Relaxed structures: In3GaN4

In In3GaN4, one Ga atom in 4 was replaced by Mg, Al or Cd. All runs used one cell of 32 atoms, in which the atoms and the lattice relaxed.

In3GaN4 (Pm), relaxed in LDA (VASP):
{"group": "Pm", "cell": {"a": 5.543, "b": 3.409, "c": 5.939, "beta": 90.11}, "sites": [["Ga", "1a", 0.4976, 0, 0.6651], ["In", "1a", 0.9985, 0, 0.3409], ["In", "1b", 0.4993, 0.5, 0.1654], ["In", "1b", 0.9988, 0.5, 0.8268], ["N", "1a", 0.1496, 0, 0.6687], ["N", "1a", 0.613, 0, 0.3562], ["N", "1b", 0.1153, 0.5, 0.1644], ["N", "1b", 0.608, 0.5, 0.8126]]}

Mg substituting for Ga in In3GaN4 (Pm), 1 in 4, relaxed in LDA (VASP):
32
Lattice="-5.5569 0 -5.9405 5.5668 0 -5.9497 5.5618 -6.8401 -0.0046" pbc="T T T"
N 0.659 -1.708 -10.906
In -0.015 0 -9.855
N 3.422 -3.409 -9.764
N 0.845 -3.413 -7.916
Ga 2.785 -3.426 -7.919
N 6.407 -3.427 -7.921
Ga -2.793 0 -7.942
N 0.752 0 -7.909
Mg 2.795 0 -7.925
N 3.369 -5.142 -7.078
N -2.193 -1.698 -7.074
In -0.006 -5.115 -6.97
In 5.54 -5.133 -6.982
N 3.424 -1.823 -7.01
In -0.022 -1.707 -6.977
In 5.556 -1.725 -6.975
N 0.654 -5.133 -4.961
In 2.788 -5.136 -4.975
N 6.215 -5.115 -4.975
In 8.348 -5.106 -4.975
In -2.774 -1.704 -4.97
N 0.654 -1.725 -4.97
In 2.786 -1.734 -4.97
In -0.009 -3.424 -3.913
In 5.553 -3.416 -3.918
N -2.109 0 -3.927
In -0.002 0 -3.939
N 3.39 0 -3.853
N 3.417 -3.431 -3.819
Ga 2.78 -3.414 -1.974
N 0.82 0 -1.972
N 3.42 -5.017 -1.065

Al substituting for Ga in In3GaN4 (Pm), 1 in 4, relaxed in LDA (VASP):
32
Lattice="-5.5279 0 -5.9252 5.5423 0 -5.9386 5.5351 -6.8069 -0.0067" pbc="T T T"
N 0.65 -1.701 -10.892
N 3.404 -3.407 -9.758
In 0.012 0 -9.832
N 0.836 -3.406 -7.896
Ga 2.765 -3.398 -7.921
N 6.371 -3.401 -7.902
Ga -2.771 0 -7.915
N 0.881 0 -7.898
Al 2.764 0 -7.923
N 3.357 -1.664 -7.069
In -0.008 -5.108 -6.96
N 3.379 -5.104 -7.044
In 5.544 -5.113 -6.971
N -2.157 -1.703 -7.037
In 0.009 -1.694 -6.964
In 5.527 -1.699 -6.967
N 0.643 -5.106 -4.96
N 6.177 -5.109 -4.964
In 8.305 -5.111 -4.968
N 0.642 -1.698 -4.957
In 2.77 -1.696 -4.961
In 2.772 -5.111 -4.95
In -2.764 -1.696 -4.943
In -0.002 -3.403 -3.911
In 5.533 -3.404 -3.918
In -0.016 0 -3.905
N 3.396 -3.4 -3.826
N -2.155 0 -3.777
N 3.404 0 -3.82
Ga 2.758 -3.409 -1.989
N 0.832 0 -1.966
N 3.35 -5.143 -1.137

Cd substituting for Ga in In3GaN4 (Pm), 1 in 4, relaxed in LDA (VASP):
32
Lattice="-5.5776 0 -5.941 5.5889 0 -5.9515 5.5833 -6.8941 -0.0053" pbc="T T T"
N 0.664 -1.719 -10.897
In -0.039 0 -9.883
N 3.439 -3.427 -9.761
Ga 2.791 -3.474 -7.923
N 6.436 -3.463 -7.926
N 0.853 -3.431 -7.921
Ga -2.804 0 -7.945
N 0.637 0 -7.904
Cd 2.823 0 -7.89
N 3.364 -5.189 -7.089
N -2.219 -1.705 -7.083
In 5.536 -5.152 -6.979
In 0.03 -5.148 -6.974
N 3.49 -1.943 -6.958
In -0.047 -1.742 -6.974
In 5.613 -1.746 -6.98
N 0.658 -5.175 -4.951
In 2.793 -5.162 -4.981
N 6.244 -5.143 -4.98
In 8.375 -5.132 -4.955
N 0.661 -1.751 -4.975
In -2.79 -1.732 -4.976
In 2.792 -1.762 -4.95
N -2.068 0 -4.033
In 0.035 0 -3.964
In -0.009 -3.454 -3.918
In 5.574 -3.44 -3.923
N 3.382 0 -3.869
N 3.433 -3.467 -3.815
Ga 2.786 -3.42 -1.977
N 0.818 0 -1.978
N 3.484 -4.951 -1.012
